Crystal record: Y3Mn2Sn2 (Pbcm)

The starting structure is that of Tm3Rh2Ge2 (Pbcm), with Rh replaced by Mn, Ge replaced by Sn, and Tm replaced by Y.

Method
VASP relaxed the atoms and the lattice in PBE, with PBE PAW potentials (Mn_pv, Y_sv, Sn_d), a 520 eV cutoff, Gaussian smearing of 0.1 eV and 5×3×2 k-points along the computed cell's own vectors. The spins are collinear and spin–orbit coupling is left out, so no moment has an orbital part. An atom's moment is the part within a sphere round it, so the atoms' moments needn't add up to the cell's. In a test, such moments on V to Ni lay typically 0.2 to 0.4 μB from measured ordered moments. In a test, a search of spin orders like the one below ended with antiparallel spins for three in four known antiferromagnets, and with parallel ones for seven in eight ferromagnets.

Computing times, on virtual CPUs of a shared server
Method | k-points | Work | Runs | Total CPU time
PBE (VASP) | 5×3×2 | 1 cell of 28 atoms, relaxed | 5 | 12 h
A total includes any relaxation, mostly from another method's geometry, and further runs for band edges, spin states, other properties or references, whose cells and meshes can differ.

The PBE formation energy is against the pure elements, each relaxed by the same method, and has no fitted corrections. In a test on known compounds, such values lay typically 0.05 eV per atom from measured enthalpies, and over 0.18 in one case of ten. It doesn't show whether the crystal is stable against other compounds.

Structure
The crystal is orthorhombic, Pbcm (No. 57), with a = 6.000 Å, b = 8.122 Å, c = 13.634 Å. These and the sites are of the conventional cell, and the computed one has 28 atoms.

Element | Site | Position | Spin moment in PBE (μB)
Mn | 8e | 0.3863, 0.0456, 0.0872 | 3.08
Y | 4d | 0.6304, 0.2593, 1/4 | −0.30
Y | 8e | 0.1405, 0.4043, 0.1006 | −0.29
Sn | 4d | 0.1395, 0.1130, 1/4 | −0.03
Sn | 4c | 0.6925, 1/4, 0 | −0.01

Results
Property | Method and value
Net spin moment of the 28-atom cell | PBE gives 19.77 μB
Formation energy | PBE gives −0.334 eV/atom
Volume | PBE gives 23.73 Å³ per atom

In PBE the state given has parallel spins, and no gap or one of under 0.1 eV. Its spins started with sizes of 4 μB on Mn. The crystal was first relaxed from a start with parallel spins, and two other patterns of signs were then tried at that geometry. The first state is the one given. The nearest other had antiparallel spins that cancel, and lay 1 meV per atom of Mn above it. So small a difference leaves the true order open. The relaxation kept the symmetry of the atoms and their starting spins. Any distortions of under 0.02 Å were then averaged out.